Relaxed structures: CF4

Hydrostatic pressure was applied to CF4. The atoms and the lattice relaxed at each pressure.

CF4 (C2/c), relaxed in BEEF-vdW (VASP) (doubtful: the pseudopotential, basis or grid may have caused an error):
{"group": "C2/c", "cell": {"a": 8.476, "b": 4.298, "c": 8.331, "beta": 119.73}, "sites": [["C", "4e", 0, 0.1811, 0.25], ["F", "8f", 0.099, 0.3617, 0.2011], ["F", "8f", 0.1116, 0, 0.3939]]}

CF4 (C2/c), relaxed in LDA (GPAW) (doubtful: the pseudopotential, basis or grid may have caused an error):
{"group": "C2/c", "cell": {"a": 7.989, "b": 3.98, "c": 7.787, "beta": 119.25}, "sites": [["C", "4e", 0, 0.193, 0.25], ["F", "8f", 0.1065, 0.3845, 0.2027], ["F", "8f", 0.1123, 0.0009, 0.4017]]}

CF4 (C2/c), at 1 GPa, relaxed in LDA (GPAW) (doubtful: the pseudopotential, basis or grid may have caused an error):
{"group": "C2/c", "cell": {"a": 7.877, "b": 3.897, "c": 7.624, "beta": 118.91}, "sites": [["C", "4e", 0, 0.3014, 0.25], ["F", "8f", 0.1083, 0.1059, 0.202], ["F", "8f", 0.1127, 0.4975, 0.4044]]}

CF4 (C2/c), at 4 GPa, relaxed in BEEF-vdW (VASP) (doubtful: the pseudopotential, basis or grid may have caused an error):
{"group": "C2/c", "cell": {"a": 8.071, "b": 4.002, "c": 7.788, "beta": 118.91}, "sites": [["C", "4e", 0, 0.1979, 0.25], ["F", "8f", 0.1064, 0.3913, 0.2008], ["F", "8f", 0.1126, 0.004, 0.4031]]}
